Relaxed structures: HfTi3O8

A uniaxial stress strained HfTi3O8 along [100]. Positive strain is tensile. Indices refer to the conventional cell of the ordered crystal (Immm). On the tetragonal axes of the simpler crystal in which Hf and Ti aren't told apart, [100] is of the type <001>. The atoms and the rest of the lattice relaxed, so that the only stress is the imposed one.

HfTi3O8 (Immm), relaxed in r2SCAN+D3(BJ)-ATM:
{"group": "Immm", "cell": {"a": 6.044, "b": 6.548, "c": 6.599}, "sites": [["Hf", "2a", 0, 0, 0], ["O", "4i", 0, 0, 0.3114], ["O", "4j", 0, 0.5, 0.1926], ["O", "8n", 0.2362, 0.3001, 0.5], ["Ti", "2b", 0, 0.5, 0.5], ["Ti", "4f", 0.2494, 0, 0.5]]}

HfTi3O8 (Immm), -0.8% uniaxial strain along [100], relaxed in HSE06:
{"group": "Immm", "cell": {"a": 5.99, "b": 6.56, "c": 6.615}, "sites": [["Hf", "2a", 0, 0, 0], ["O", "4i", 0, 0, 0.3122], ["O", "4j", 0, 0.5, 0.1914], ["O", "8n", 0.2351, 0.3003, 0.5], ["Ti", "2b", 0, 0.5, 0.5], ["Ti", "4f", 0.2493, 0, 0.5]]}

HfTi3O8 (Immm), -0.8% uniaxial strain along [100], relaxed in PBEsol:
{"group": "Immm", "cell": {"a": 5.975, "b": 6.573, "c": 6.618}, "sites": [["Hf", "2a", 0, 0, 0], ["O", "4i", 0, 0, 0.3112], ["O", "4j", 0, 0.5, 0.1926], ["O", "8n", 0.2356, 0.2997, 0.5], ["Ti", "2b", 0, 0.5, 0.5], ["Ti", "4f", 0.25, 0, 0.5]]}

HfTi3O8 (Immm), -0.8% uniaxial strain along [100], relaxed in r2SCAN:
{"group": "Immm", "cell": {"a": 6.002, "b": 6.58, "c": 6.628}, "sites": [["Hf", "2a", 0, 0, 0], ["O", "4i", 0, 0, 0.3112], ["O", "4j", 0, 0.5, 0.1925], ["O", "8n", 0.236, 0.3, 0.5], ["Ti", "2b", 0, 0.5, 0.5], ["Ti", "4f", 0.2495, 0, 0.5]]}

HfTi3O8 (Immm), -0.8% uniaxial strain along [100], relaxed in r2SCAN+D3(BJ)-ATM:
{"group": "Immm", "cell": {"a": 5.996, "b": 6.567, "c": 6.614}, "sites": [["Hf", "2a", 0, 0, 0], ["O", "4i", 0, 0, 0.3111], ["O", "4j", 0, 0.5, 0.1927], ["O", "8n", 0.2361, 0.2998, 0.5], ["Ti", "2b", 0, 0.5, 0.5], ["Ti", "4f", 0.2496, 0, 0.5]]}

HfTi3O8 (Immm), +0.8% uniaxial strain along [100], relaxed in HSE06:
{"group": "Immm", "cell": {"a": 6.086, "b": 6.521, "c": 6.584}, "sites": [["Hf", "2a", 0, 0, 0], ["O", "4i", 0, 0, 0.3127], ["O", "4j", 0, 0.5, 0.1914], ["O", "8n", 0.2354, 0.3008, 0.5], ["Ti", "2b", 0, 0.5, 0.5], ["Ti", "4f", 0.249, 0, 0.5]]}

HfTi3O8 (Immm), +0.8% uniaxial strain along [100], relaxed in PBEsol:
{"group": "Immm", "cell": {"a": 6.072, "b": 6.534, "c": 6.586}, "sites": [["Hf", "2a", 0, 0, 0], ["O", "4i", 0, 0, 0.3117], ["O", "4j", 0, 0.5, 0.1923], ["O", "8n", 0.2359, 0.3003, 0.5], ["Ti", "2b", 0, 0.5, 0.5], ["Ti", "4f", 0.2497, 0, 0.5]]}

HfTi3O8 (Immm), +0.8% uniaxial strain along [100], relaxed in r2SCAN:
{"group": "Immm", "cell": {"a": 6.099, "b": 6.541, "c": 6.598}, "sites": [["Hf", "2a", 0, 0, 0], ["O", "4i", 0, 0, 0.3117], ["O", "4j", 0, 0.5, 0.1923], ["O", "8n", 0.2363, 0.3005, 0.5], ["Ti", "2b", 0, 0.5, 0.5], ["Ti", "4f", 0.2493, 0, 0.5]]}

HfTi3O8 (Immm), +0.8% uniaxial strain along [100], relaxed in r2SCAN+D3(BJ)-ATM:
{"group": "Immm", "cell": {"a": 6.093, "b": 6.528, "c": 6.584}, "sites": [["Hf", "2a", 0, 0, 0], ["O", "4i", 0, 0, 0.3117], ["O", "4j", 0, 0.5, 0.1925], ["O", "8n", 0.2363, 0.3003, 0.5], ["Ti", "2b", 0, 0.5, 0.5], ["Ti", "4f", 0.2493, 0, 0.5]]}

HfTi3O8 (Immm), +1.6% uniaxial strain along [100], relaxed in HSE06:
{"group": "Immm", "cell": {"a": 6.135, "b": 6.501, "c": 6.569}, "sites": [["Hf", "2a", 0, 0, 0], ["O", "4i", 0, 0, 0.3129], ["O", "4j", 0, 0.5, 0.1914], ["O", "8n", 0.2355, 0.301, 0.5], ["Ti", "2b", 0, 0.5, 0.5], ["Ti", "4f", 0.2489, 0, 0.5]]}

HfTi3O8 (Immm), +1.6% uniaxial strain along [100], relaxed in PBEsol:
{"group": "Immm", "cell": {"a": 6.12, "b": 6.515, "c": 6.571}, "sites": [["Hf", "2a", 0, 0, 0], ["O", "4i", 0, 0, 0.312], ["O", "4j", 0, 0.5, 0.1923], ["O", "8n", 0.236, 0.3005, 0.5], ["Ti", "2b", 0, 0.5, 0.5], ["Ti", "4f", 0.2495, 0, 0.5]]}

HfTi3O8 (Immm), +1.6% uniaxial strain along [100], relaxed in r2SCAN:
{"group": "Immm", "cell": {"a": 6.147, "b": 6.522, "c": 6.582}, "sites": [["Hf", "2a", 0, 0, 0], ["O", "4i", 0, 0, 0.3119], ["O", "4j", 0, 0.5, 0.1923], ["O", "8n", 0.2364, 0.3007, 0.5], ["Ti", "2b", 0, 0.5, 0.5], ["Ti", "4f", 0.2491, 0, 0.5]]}

HfTi3O8 (Immm), +1.6% uniaxial strain along [100], relaxed in r2SCAN+D3(BJ)-ATM:
{"group": "Immm", "cell": {"a": 6.141, "b": 6.509, "c": 6.569}, "sites": [["Hf", "2a", 0, 0, 0], ["O", "4i", 0, 0, 0.3119], ["O", "4j", 0, 0.5, 0.1925], ["O", "8n", 0.2364, 0.3006, 0.5], ["Ti", "2b", 0, 0.5, 0.5], ["Ti", "4f", 0.2491, 0, 0.5]]}

HfTi3O8 (Immm), +1.6% uniaxial strain along [100], other dimensions held, relaxed in HSE06:
{"group": "Immm", "cell": {"a": 6.135, "b": 6.54, "c": 6.6}, "sites": [["Hf", "2a", 0, 0, 0], ["O", "4i", 0, 0, 0.313], ["O", "4j", 0, 0.5, 0.1908], ["O", "8n", 0.2355, 0.3013, 0.5], ["Ti", "2b", 0, 0.5, 0.5], ["Ti", "4f", 0.2489, 0, 0.5]]}

HfTi3O8 (Immm), +1.6% uniaxial strain along [100], other dimensions held, relaxed in PBEsol:
{"group": "Immm", "cell": {"a": 6.12, "b": 6.553, "c": 6.602}, "sites": [["Hf", "2a", 0, 0, 0], ["O", "4i", 0, 0, 0.312], ["O", "4j", 0, 0.5, 0.1918], ["O", "8n", 0.236, 0.3008, 0.5], ["Ti", "2b", 0, 0.5, 0.5], ["Ti", "4f", 0.2495, 0, 0.5]]}

HfTi3O8 (Immm), +1.6% uniaxial strain along [100], other dimensions held, relaxed in r2SCAN:
{"group": "Immm", "cell": {"a": 6.147, "b": 6.56, "c": 6.613}, "sites": [["Hf", "2a", 0, 0, 0], ["O", "4i", 0, 0, 0.312], ["O", "4j", 0, 0.5, 0.1918], ["O", "8n", 0.2364, 0.301, 0.5], ["Ti", "2b", 0, 0.5, 0.5], ["Ti", "4f", 0.2491, 0, 0.5]]}

HfTi3O8 (Immm), +1.6% uniaxial strain along [100], other dimensions held, relaxed in r2SCAN+D3(BJ)-ATM:
{"group": "Immm", "cell": {"a": 6.141, "b": 6.548, "c": 6.599}, "sites": [["Hf", "2a", 0, 0, 0], ["O", "4i", 0, 0, 0.312], ["O", "4j", 0, 0.5, 0.192], ["O", "8n", 0.2364, 0.3008, 0.5], ["Ti", "2b", 0, 0.5, 0.5], ["Ti", "4f", 0.2491, 0, 0.5]]}
